Relaxed structures: SrTiVO5

One point defect at a time was put into SrTiVO5: O vacancy (site 3 of 3); V vacancy; Ti-on-V antisite. The perfect cell has 32 atoms. Its lattice was held, and the atoms relaxed.

A neutral O vacancy (site 3 of 3) in SrTiVO5 (C2/c), 32-atom cell, spin-polarized, relaxed in r2SCAN:
31
Lattice="-6.7189 0 -0.0193 0.632 -4.613 6.691 0.632 4.613 6.691" pbc="T T T"
O -0.985 -0.524 1.676
Ti -1.036 0.101 3.385
O -6.05 0.527 3.842
O -1.038 -1.802 4.019
O -2.199 0.48 4.82
Sr -1.961 3.045 4.947
V -2.053 -2.906 4.995
Sr -5.479 -1.649 5.144
V -5.319 1.739 5.09
O -3.113 -1.885 6.013
O -1.243 -4.001 6.105
O 0.267 2.757 6.105
O -4.574 0.516 6.215
Ti -2.776 0.01 6.581
Ti -6.075 4.597 6.685
O -0.813 -0.579 7.164
O -2.352 1.862 7.179
O -5.724 -2.771 7.41
O -4.303 4.091 7.387
V -3.589 2.669 8.219
Sr -3.35 -2.986 8.328
V -0.038 -1.64 8.348
O -3.365 -0.501 8.356
Sr -0.18 1.613 8.416
O -1.027 -2.722 9.377
O 0.762 -0.54 9.506
O -4.524 1.889 9.458
Ti -4.067 -0.077 10.02
O -2.205 0.618 10.531
O -3.669 -1.83 10.666
O -4.749 0.498 11.762

A neutral O vacancy (site 3 of 3) in SrTiVO5 (C2/c), 32-atom cell, spin-polarized, relaxed in PBEsol:
31
Lattice="-6.8405 0 0.0468 0.5778 -4.5551 6.6354 0.5778 4.5551 6.6354" pbc="T T T"
Ti -6.825 -0.002 0.091
O -5.06 -0.49 0.768
O -0.971 -0.519 1.657
Ti -1.148 0.078 3.39
O -6.285 0.57 3.944
O -1.069 -1.836 4.009
O -4.42 2.701 4.042
O -2.315 0.438 4.786
Sr -2.051 2.972 4.933
V -2.136 -2.863 4.984
Sr -5.577 -1.63 5.105
V -5.459 1.724 5.091
O -1.247 -3.932 6.014
O -3.23 -1.918 5.986
O 0.242 2.682 6.026
O -4.707 0.547 6.179
Ti -2.86 0.01 6.623
O -2.426 1.85 7.15
O -0.977 -0.589 7.16
O -5.875 -2.669 7.406
V -3.72 2.646 8.141
Sr -3.535 -2.915 8.341
V -0.133 -1.646 8.28
O -3.51 -0.492 8.324
Sr -0.213 1.598 8.322
O -1.173 -2.666 9.288
O 0.725 -0.578 9.368
O -4.682 1.856 9.422
Ti -4.279 0.022 10.001
O -2.393 0.606 10.547
O -4.964 0.485 11.712

A neutral V vacancy in SrTiVO5 (C2/c), 32-atom cell, spin-polarized, relaxed in r2SCAN:
31
Lattice="-6.7189 0 -0.0193 0.632 -4.613 6.691 0.632 4.613 6.691" pbc="T T T"
O -0.747 -0.562 1.611
O -3.234 -0.702 2.766
Ti -1.191 0.033 3.345
O -6.237 0.441 3.602
O -0.992 -1.893 4.079
V -2.046 -2.881 5.011
Sr -5.405 -1.457 5.001
O -2.046 0.529 5.011
Sr -2.046 3.007 5.011
O -3.099 -1.893 5.943
O 0.19 2.922 5.956
O -1.205 -3.919 6.064
O -4.573 0.441 6.4
Ti -6.087 4.463 6.531
Ti -2.9 0.033 6.677
O -0.857 -0.702 7.256
O -4.227 3.98 7.298
O -2.319 1.884 7.411
O -5.711 -2.655 7.453
Sr 0.169 1.53 7.96
V -3.386 2.902 8.349
V -0.073 -1.711 8.364
O -3.345 -0.562 8.411
Sr -3.628 -3.083 8.753
O -4.467 1.958 9.241
O -1.14 -2.729 9.303
O 0.768 -0.633 9.415
Ti -4.091 -0.149 10.163
O -2.254 0.694 10.649
O -3.649 -1.691 10.757
O -4.773 0.702 11.692

A neutral V vacancy in SrTiVO5 (C2/c), 32-atom cell, spin-polarized, relaxed in PBEsol:
31
Lattice="-6.8405 0 0.0468 0.5778 -4.5551 6.6354 0.5778 4.5551 6.6354" pbc="T T T"
O -0.767 -0.553 1.606
O -3.298 -0.667 2.743
Ti -1.242 0.042 3.338
O -6.409 0.436 3.665
O -1.058 -1.878 4.053
V -2.132 -2.84 4.994
Sr -5.552 -1.453 5.018
O -2.132 0.512 4.994
Sr -2.132 2.963 4.994
O -3.205 -1.878 5.935
O 0.111 2.856 5.911
O -1.264 -3.884 6.017
O -4.695 0.436 6.37
Ti 0.565 4.405 6.496
Ti -3.022 0.042 6.65
O -0.966 -0.667 7.245
O -4.42 3.938 7.298
O -5.908 -2.622 7.439
O -2.442 1.876 7.37
Sr 0.092 1.527 7.928
V -0.148 -1.689 8.31
V -3.538 2.866 8.313
O -3.496 -0.553 8.382
Sr -3.778 -3.028 8.696
O -4.618 1.933 9.231
O -1.243 -2.679 9.254
O 0.734 -0.617 9.326
Ti -4.251 -0.15 10.128
O -2.421 0.671 10.607
O -3.797 -1.699 10.713
O -4.974 0.675 11.653

A neutral Ti-on-V antisite in SrTiVO5 (C2/c), 32-atom cell, spin-polarized, relaxed in r2SCAN:
32
Lattice="-6.7189 0 -0.0193 0.632 -4.613 6.691 0.632 4.613 6.691" pbc="T T T"
Ti 0.001 -0.004 0.005
O -0.694 -0.54 1.671
O -3.258 -0.563 2.786
Ti -1.36 0.005 3.346
O -6.255 0.567 3.88
O -1.024 -1.854 4.016
O -4.314 2.755 3.996
V -2.046 -2.931 5.011
Sr -5.405 -1.605 5.001
O -2.046 0.55 5.011
Ti -5.405 1.7 5.001
Sr -2.046 3.028 5.011
O -3.067 -1.854 6.006
O 0.223 2.755 6.026
O -1.25 -4.036 6.138
O -4.555 0.567 6.123
Ti -2.731 0.005 6.677
O -0.833 -0.563 7.237
O -4.234 4.017 7.22
O -5.751 -2.764 7.342
O -2.375 1.86 7.372
Sr -3.406 -3.01 8.337
V -0.054 -1.684 8.356
O -3.397 -0.54 8.351
Sr -0.053 1.603 8.376
V -3.405 2.929 8.357
O -1.084 -2.753 9.341
O -4.427 1.849 9.352
O 0.775 -0.596 9.493
Ti -4.092 -0.004 10.017
O -2.209 0.577 10.575
O -4.773 0.536 11.692

A neutral Ti-on-V antisite in SrTiVO5 (C2/c), 32-atom cell, spin-polarized, relaxed in PBEsol:
32
Lattice="-6.8405 0 0.0468 0.5778 -4.5551 6.6354 0.5778 4.5551 6.6354" pbc="T T T"
O -0.737 -0.518 1.655
O -3.256 -0.601 2.741
Ti -1.417 0.01 3.327
O -6.419 0.549 3.925
O -1.055 -1.885 4.006
O -4.414 2.692 4.008
V -2.132 -2.862 4.994
Sr -5.552 -1.595 5.018
O -2.132 0.53 4.994
Ti -5.552 1.683 5.018
Sr -2.132 2.979 4.994
O -1.257 -3.937 6.044
O -3.209 -1.885 5.983
O 0.15 2.692 5.981
O -4.685 0.549 6.11
Ti -2.847 0.01 6.661
Ti -6.261 4.531 6.678
O -1.008 -0.601 7.248
O -2.484 1.891 7.335
O -4.444 3.948 7.267
O -5.885 -2.664 7.361
Sr -3.55 -2.962 8.33
V -0.124 -1.686 8.292
O -3.527 -0.518 8.333
Sr -0.136 1.593 8.293
V -3.562 2.869 8.331
O -1.201 -2.664 9.289
O -4.642 1.891 9.309
O 0.758 -0.607 9.356
Ti -4.265 -0.024 9.993
O -2.429 0.618 10.58
O -4.974 0.528 11.653
